Cubic BiFeTe3 from first principles

This crystal was built from LaFeS3 (Pm-3m; itself made from LaFeO3 by substitution) by replacing S by Te, then replacing La by Bi.

PBE: plane-wave DFT (GPAW), gave the structure
PET-OMat-S: machine-learned potential, relaxed for itself
r2SCAN+rVV10: meta-GGA DFT (VASP), relaxed for itself
LDA: plane-wave DFT (VASP), relaxed for itself

Computing times, on virtual CPUs of a shared server
Method | k-points | One run
PBE (GPAW) | 7×7×7 | 89 s on 2 CPUs
LDA (VASP) | 7×7×7 | not given
r2SCAN+rVV10 (VASP) | 7×7×7 | not given
PET-OMat-S | n/a | under 1 s on 1 CPU
One run is the wall time to compute the 5-atom cell from scratch, at fixed geometry with those k-points, plus any analysis of its bands, orbitals and charges, which differs between methods.

A machine-learned potential finds that this structure, once disturbed, distorts and gains at least 228 meV per atom. The density of states is a broadened average over interpolated bands, and can be 20% or more from the value at the Fermi level itself. Bulk BiFeTe3 was computed with parallel spins. At its relaxed geometry under PBE, one antiparallel start ends about 115 meV per magnetic atom higher, and no other order was tried.

{"space_group": "Pm-3m (No. 221)", "abc_angstrom": [5.153, 5.153, 5.153], "angles": [90, 90, 90], "sites": [["Te", "3c", 0, 0.5, 0.5], ["Fe", "1b", 0.5, 0.5, 0.5], ["Bi", "1a", 0, 0, 0]]}

At 0 K, PET-OMat-S finds it unstable, with imaginary vibration at the zone centre (down to 102i cm⁻¹). In PBE it is unstable against its elements.

Property | PBE | PET-OMat-S | r2SCAN+rVV10 | LDA
Formation energy (eV/atom) | 0.289 | 0.277 | n/a | n/a
Spin moment per atom (μB) | 0.53 | n/a | 0.60 | 0.34
Volume per atom (Å³) | 27.37 | 26.82 | 27.46 | n/a
Bulk modulus (GPa) | n/a | 55 | n/a | n/a
Density of states at E_F (states/eV per atom) | 1.02 | n/a | 0.80 | 1.08

It has no band gap in PBE, and the states at the Fermi level are mainly Fe d and Te p. With 9×9×9 k-points in place of 7×7×7, PBE gives a spin moment per atom of 0.47 μB.